Fe4Pt3Ag2 (C2/m)

Fe4Pt3Ag2 was modelled from Fe4Pt3Pd2 (C2/m) by replacing Pd by Ag.

Structure relaxed by PBEsol in the program VASP. Also run on that structure: the hybrid HSE06 (VASP). Relaxed separately: the machine-learned potential SevenNet-0.

Computing times, on virtual CPUs of a shared Intel Xeon server
Method | k-points | One run
PBEsol (VASP) | 9×9×4 | not given
r2SCAN (VASP) | 9×9×4 | not given
HSE06 (VASP) | 8×8×4 | not given
SevenNet-0 | n/a | under 1 s on 1 CPU
PBEsol+DMFT (w2dynamics) | 10×10×4 | 17 min on 8 CPUs
One run is the wall time to compute the 9-atom cell from scratch, at fixed geometry with those k-points, plus any analysis of its bands, orbitals and charges, which differs between methods. HSE06 (VASP) takes its exact exchange from every second k-point along each axis. DMFT's k-points and times are for primitive cells, which can have fewer atoms, and one run covers its bands and all the iterations of its loop.

HSE06 tends to make a metal's bands too wide and its moments too large, so a GGA is often nearer to measurement. The density of states is a broadened average over interpolated bands, and can be 20% or more from the value at the Fermi level itself. Bulk Fe4Pt3Ag2 was computed with parallel spins. At its relaxed geometry under PBEsol, one antiparallel start ends about 115 meV per magnetic atom higher, and no other order was tried.

The crystal is monoclinic (C2/m). Its primitive cell in extended XYZ format, in Å:
9
Lattice="4.2556 -1.9312 -0.0275 4.2556 1.9312 -0.0275 -2.3256 0 7.6473" pbc="T T T"
Fe -0.737 0 2.624
Fe 6.923 0 4.969
Fe 2.568 0 0.82
Fe 3.618 0 6.773
Ag 1.019 0 5.962
Ag 5.166 0 1.63
Pt 0 0 0
Pt 1.852 0 3.317
Pt 4.333 0 4.276

Property | PBEsol | HSE06 | SevenNet-0
Formation energy (eV/atom) | 0.059 | n/a | 0.050
Spin moment per atom (μB) | 1.41 | 1.59 | n/a
Volume per atom (Å³) | 13.94 | n/a | 14.61
Bulk modulus (GPa) | n/a | n/a | 128
Density of states at E_F (states/eV per atom) | 0.75 | 0.21 | n/a

It has no band gap in PBEsol, and the states at the Fermi level are mainly Fe d. It has none in HSE06 either. The force field EAM disagrees on the bulk modulus, giving 191 GPa. Dynamical mean-field theory (PBEsol+DMFT in w2dynamics; U = 6.6 eV and J = 0.82 eV on Fe d) describes the paramagnet at 600 K. Such results depend on U and J. The paramagnet is a bad metal, in which d electrons of Fe scatter too strongly to form quasiparticles, so it has no mass enhancement. It has unscreened d moments of up to 2.7 μB.

At 0 K, SevenNet-0 finds it unstable, with imaginary vibration in a supercell of 72 atoms (down to 34i cm⁻¹). In PBEsol it is unstable against its elements.